Relaxed structures: NbCoAs

One point defect at a time was put into NbCoAs: Co vacancy; Nb vacancy; Co-on-Nb antisite. The perfect cell has 24 atoms. Its lattice was held, and the atoms relaxed.

NbCoAs (Pnma), relaxed in r2SCAN:
{"group": "Pnma", "cell": {"a": 6.28, "b": 3.719, "c": 7.107}, "sites": [["As", "4c", 0.219, 0.75, 0.3788], ["Co", "4c", 0.1509, 0.25, 0.5643], ["Nb", "4c", 0.0233, 0.25, 0.1708]]}

A neutral Co vacancy in NbCoAs (Pnma), 24-atom cell, relaxed in r2SCAN:
23
Lattice="-6.2802 3.7193 0 6.2802 3.7193 0 0 -3.7193 -7.1074" pbc="T T T"
Co 4.076 0.93 -6.637
As -4.451 0.93 -6.315
As 1.761 0.93 -6.251
Nb -0.116 -0.959 -5.866
Nb -0.116 2.819 -5.866
Nb -3.27 2.708 -4.783
Nb 3.01 2.87 -4.783
As -1.337 0.93 -4.489
As 4.876 0.93 -4.402
Co 0.993 0.93 -4.027
Co 0.926 4.649 -3.979
Co -0.945 -0.92 -3.085
Co -0.945 2.779 -3.085
As -4.894 2.795 -2.7
As 1.386 2.784 -2.7
Nb -2.957 0.93 -2.344
Nb 3.308 0.93 -2.327
Nb 0.12 0.93 -1.231
Nb 0.068 4.649 -1.245
As 4.477 2.718 -0.767
As -1.803 2.861 -0.767
Co -4.126 2.757 -0.49
Co 2.154 2.822 -0.49

A neutral Co vacancy in NbCoAs (Pnma), 24-atom cell, relaxed in PBEsol:
23
Lattice="-6.2234 3.7162 0 6.2234 3.7162 0 0 -3.7162 -7.0605" pbc="T T T"
Co 4.034 0.929 -6.605
As -4.404 0.929 -6.286
As 1.726 0.929 -6.21
Nb -0.111 -0.969 -5.809
Nb -0.111 2.827 -5.809
Nb -3.242 2.718 -4.767
Nb 2.982 2.857 -4.767
As -1.346 0.929 -4.475
As 4.824 0.929 -4.369
Co 0.966 0.929 -3.991
Co 0.93 4.645 -3.954
Co -0.94 -0.914 -3.07
Co -0.94 2.772 -3.07
As -4.841 2.791 -2.686
As 1.383 2.784 -2.686
Nb -2.921 0.929 -2.311
Nb 3.272 0.929 -2.302
Nb 0.117 0.929 -1.237
Nb 0.074 4.645 -1.249
As 4.447 2.705 -0.751
As -1.776 2.869 -0.751
Co -4.085 2.751 -0.481
Co 2.138 2.823 -0.481

A neutral Nb vacancy in NbCoAs (Pnma), 24-atom cell, relaxed in r2SCAN:
23
Lattice="-6.2802 3.7193 0 6.2802 3.7193 0 0 -3.7193 -7.1074" pbc="T T T"
Co -2.302 0.93 -6.718
Co 4.138 0.93 -6.63
As 1.785 0.93 -6.298
As -4.656 0.93 -6.192
Nb -0.204 -0.789 -5.85
Nb -0.204 2.649 -5.85
Nb -3.28 2.776 -4.84
Nb 3 2.803 -4.84
As 4.854 0.93 -4.42
As -1.527 0.93 -4.181
Co 0.892 0.93 -3.972
Co 0.84 4.649 -4
Co -0.805 -0.96 -3.122
Co -0.805 2.819 -3.122
As -4.737 2.705 -2.689
As 1.544 2.874 -2.689
Nb 3.291 0.93 -2.287
Nb 0.188 0.93 -1.292
Nb 0.09 4.649 -1.24
As -1.767 2.717 -0.936
As 4.513 2.862 -0.936
Co 2.212 2.714 -0.432
Co -4.068 2.865 -0.432

A neutral Nb vacancy in NbCoAs (Pnma), 24-atom cell, relaxed in PBEsol:
23
Lattice="-6.2234 3.7162 0 6.2234 3.7162 0 0 -3.7162 -7.0605" pbc="T T T"
Co -2.267 0.929 -6.675
Co 4.092 0.929 -6.592
As -4.617 0.929 -6.155
As 1.757 0.929 -6.247
Nb -0.205 -0.794 -5.807
Nb -0.205 2.652 -5.807
Nb -3.248 2.768 -4.813
Nb 2.975 2.807 -4.813
As 4.802 0.929 -4.395
As -1.511 0.929 -4.152
Co 0.837 4.645 -3.971
Co 0.895 0.929 -3.941
Co -0.803 -0.963 -3.107
Co -0.803 2.821 -3.107
As -4.685 2.701 -2.667
As 1.539 2.874 -2.667
Nb 3.265 0.929 -2.267
Nb 0.188 0.929 -1.288
Nb 0.089 4.645 -1.24
As -1.751 2.712 -0.934
As 4.472 2.862 -0.934
Co 2.187 2.717 -0.419
Co -4.036 2.857 -0.419

A neutral Co-on-Nb antisite in NbCoAs (Pnma), 24-atom cell, spin-polarized, relaxed in r2SCAN:
24
Lattice="-6.2802 3.7193 0 6.2802 3.7193 0 0 -3.7193 -7.1074" pbc="T T T"
Co 4.058 0.93 -6.668
Co -2.236 0.93 -6.632
As 1.734 0.93 -6.258
As -4.532 0.93 -6.216
Nb -0.156 -0.902 -5.886
Nb -0.156 2.762 -5.886
Nb 3.003 2.735 -4.778
Nb -3.277 2.844 -4.778
As 4.924 0.93 -4.424
As -1.456 0.93 -4.343
Co 0.858 0.93 -4.002
Co 0.967 4.649 -3.981
Co -0.908 -0.95 -3.099
Co -0.908 2.809 -3.099
As -4.837 2.763 -2.683
As 1.444 2.816 -2.683
Co -2.918 0.93 -2.382
Nb 3.265 0.93 -2.334
Nb 0.169 0.93 -1.215
Nb 0.077 4.649 -1.205
As -1.778 2.757 -0.901
As 4.502 2.822 -0.901
Co -4.058 2.797 -0.467
Co 2.222 2.782 -0.467

A neutral Co-on-Nb antisite in NbCoAs (Pnma), 24-atom cell, spin-polarized, relaxed in PBEsol:
24
Lattice="-6.2234 3.7162 0 6.2234 3.7162 0 0 -3.7162 -7.0605" pbc="T T T"
Co -2.262 0.929 -6.643
Co 4.09 0.929 -6.575
As -4.566 0.929 -6.174
As 1.747 0.929 -6.206
Nb -0.186 -0.848 -5.841
Nb -0.186 2.706 -5.841
Nb -3.255 2.804 -4.759
Nb 2.968 2.77 -4.759
As 4.853 0.929 -4.386
As -1.444 0.929 -4.305
Co 0.919 4.645 -3.95
Co 0.885 0.929 -3.947
Co -0.878 -0.948 -3.089
Co -0.878 2.806 -3.089
As -4.753 2.738 -2.656
As 1.47 2.836 -2.656
Co -2.817 0.929 -2.401
Nb 3.257 0.929 -2.297
Nb 0.146 0.929 -1.265
Nb 0.093 4.645 -1.203
As -1.772 2.733 -0.903
As 4.451 2.842 -0.903
Co -4.053 2.824 -0.44
Co 2.17 2.75 -0.44
